Relaxed structures: MgCdZn3S5

In MgCdZn3S5, every S atom was replaced by Se or Te. Each began in the structure of MgCdZn3S5, and the atoms and the lattice relaxed within its symmetry.

MgCdZn3S5 (R3m), relaxed in r2SCAN (our DFT code):
{"group": "R3m", "cell": {"a": 3.907, "c": 48.332}, "sites": [["Cd", "3a", 0, 0, 0.7349], ["Mg", "3a", 0, 0, 0.2657], ["S", "3a", 0, 0, 0.0465], ["S", "3a", 0, 0, 0.3164], ["S", "3a", 0, 0, 0.5176], ["S", "3a", 0, 0, 0.7872], ["S", "3a", 0, 0, 0.9145], ["Zn", "3a", 0, 0, 0.4693], ["Zn", "3a", 0, 0, 0.8662], ["Zn", "3a", 0, 0, 0.9984]]}

MgCdZn3S5 (R3m), relaxed in r2SCAN+rVV10 (our DFT code):
{"group": "R3m", "cell": {"a": 3.89, "c": 48.188}, "sites": [["Cd", "3a", 0, 0, 0.265], ["Mg", "3a", 0, 0, 0.7343], ["S", "3a", 0, 0, 0.0856], ["S", "3a", 0, 0, 0.2127], ["S", "3a", 0, 0, 0.4824], ["S", "3a", 0, 0, 0.6835], ["S", "3a", 0, 0, 0.9535], ["Zn", "3a", 0, 0, 0.0015], ["Zn", "3a", 0, 0, 0.1339], ["Zn", "3a", 0, 0, 0.5307]]}

MgCdZn3S5 (R3m), relaxed in BLYP (SIESTA):
{"group": "R3m", "cell": {"a": 4.036, "c": 49.699}, "sites": [["Cd", "3a", 0, 0, 0.7344], ["Mg", "3a", 0, 0, 0.2655], ["S", "3a", 0, 0, 0.0468], ["S", "3a", 0, 0, 0.3161], ["S", "3a", 0, 0, 0.5178], ["S", "3a", 0, 0, 0.7869], ["S", "3a", 0, 0, 0.9151], ["Zn", "3a", 0, 0, 0.4691], ["Zn", "3a", 0, 0, 0.8665], ["Zn", "3a", 0, 0, 0.9984]]}

MgCdZn3Se5 (R3m), relaxed in r2SCAN (our DFT code):
{"group": "R3m", "cell": {"a": 4.1, "c": 50.717}, "sites": [["Cd", "3a", 0, 0, 0.2652], ["Mg", "3a", 0, 0, 0.7342], ["Se", "3a", 0, 0, 0.0856], ["Se", "3a", 0, 0, 0.2131], ["Se", "3a", 0, 0, 0.4825], ["Se", "3a", 0, 0, 0.6833], ["Se", "3a", 0, 0, 0.9531], ["Zn", "3a", 0, 0, 0.0013], ["Zn", "3a", 0, 0, 0.1339], ["Zn", "3a", 0, 0, 0.531]]}

MgCdZn3Se5 (R3m), relaxed in r2SCAN+rVV10 (our DFT code):
{"group": "R3m", "cell": {"a": 4.08, "c": 50.534}, "sites": [["Cd", "3a", 0, 0, 0.7349], ["Mg", "3a", 0, 0, 0.2658], ["Se", "3a", 0, 0, 0.0469], ["Se", "3a", 0, 0, 0.3167], ["Se", "3a", 0, 0, 0.5174], ["Se", "3a", 0, 0, 0.7869], ["Se", "3a", 0, 0, 0.9143], ["Zn", "3a", 0, 0, 0.4689], ["Zn", "3a", 0, 0, 0.866], ["Zn", "3a", 0, 0, 0.9988]]}

MgCdZn3Se5 (R3m), relaxed in BLYP (SIESTA):
{"group": "R3m", "cell": {"a": 4.243, "c": 52.165}, "sites": [["Cd", "3a", 0, 0, 0.7343], ["Mg", "3a", 0, 0, 0.2656], ["Se", "3a", 0, 0, 0.0471], ["Se", "3a", 0, 0, 0.3163], ["Se", "3a", 0, 0, 0.5177], ["Se", "3a", 0, 0, 0.7866], ["Se", "3a", 0, 0, 0.9153], ["Zn", "3a", 0, 0, 0.4687], ["Zn", "3a", 0, 0, 0.8666], ["Zn", "3a", 0, 0, 0.9985]]}

MgCdZn3Te5 (R3m), relaxed in r2SCAN+rVV10 (our DFT code):
{"group": "R3m", "cell": {"a": 4.396, "c": 54.518}, "sites": [["Cd", "3a", 0, 0, 0.2652], ["Mg", "3a", 0, 0, 0.7338], ["Te", "3a", 0, 0, 0.0861], ["Te", "3a", 0, 0, 0.2137], ["Te", "3a", 0, 0, 0.4831], ["Te", "3a", 0, 0, 0.6825], ["Te", "3a", 0, 0, 0.9523], ["Zn", "3a", 0, 0, 0.0005], ["Zn", "3a", 0, 0, 0.1345], ["Zn", "3a", 0, 0, 0.5317]]}

MgCdZn3Te5 (R3m), relaxed in BLYP (SIESTA):
{"group": "R3m", "cell": {"a": 4.586, "c": 56.361}, "sites": [["Cd", "3a", 0, 0, 0.7343], ["Mg", "3a", 0, 0, 0.2659], ["Te", "3a", 0, 0, 0.0478], ["Te", "3a", 0, 0, 0.3169], ["Te", "3a", 0, 0, 0.5173], ["Te", "3a", 0, 0, 0.786], ["Te", "3a", 0, 0, 0.915], ["Zn", "3a", 0, 0, 0.4681], ["Zn", "3a", 0, 0, 0.8663], ["Zn", "3a", 0, 0, 0.9991]]}

MgCdZn3Se5 (R3m), held on the lattice of MgCdZn3S5, relaxed in r2SCAN (our DFT code):
{"group": "R3m", "cell": {"a": 3.907, "c": 48.332}, "sites": [["Cd", "3a", 0, 0, 0.7354], ["Mg", "3a", 0, 0, 0.2659], ["Se", "3a", 0, 0, 0.0463], ["Se", "3a", 0, 0, 0.3164], ["Se", "3a", 0, 0, 0.5177], ["Se", "3a", 0, 0, 0.7873], ["Se", "3a", 0, 0, 0.9145], ["Zn", "3a", 0, 0, 0.469], ["Zn", "3a", 0, 0, 0.866], ["Zn", "3a", 0, 0, 0.998]]}

MgCdZn3Se5 (R3m), held on the lattice of MgCdZn3S5, relaxed in r2SCAN+rVV10 (our DFT code):
{"group": "R3m", "cell": {"a": 3.89, "c": 48.188}, "sites": [["Cd", "3a", 0, 0, 0.7355], ["Mg", "3a", 0, 0, 0.266], ["Se", "3a", 0, 0, 0.0463], ["Se", "3a", 0, 0, 0.3164], ["Se", "3a", 0, 0, 0.5177], ["Se", "3a", 0, 0, 0.7873], ["Se", "3a", 0, 0, 0.9145], ["Zn", "3a", 0, 0, 0.469], ["Zn", "3a", 0, 0, 0.866], ["Zn", "3a", 0, 0, 0.998]]}

MgCdZn3Se5 (R3m), held on the lattice of MgCdZn3S5, relaxed in BLYP (SIESTA):
{"group": "R3m", "cell": {"a": 4.036, "c": 49.704}, "sites": [["Cd", "3a", 0, 0, 0.7349], ["Mg", "3a", 0, 0, 0.2657], ["Se", "3a", 0, 0, 0.0466], ["Se", "3a", 0, 0, 0.316], ["Se", "3a", 0, 0, 0.5179], ["Se", "3a", 0, 0, 0.787], ["Se", "3a", 0, 0, 0.9153], ["Zn", "3a", 0, 0, 0.4689], ["Zn", "3a", 0, 0, 0.8664], ["Zn", "3a", 0, 0, 0.998]]}
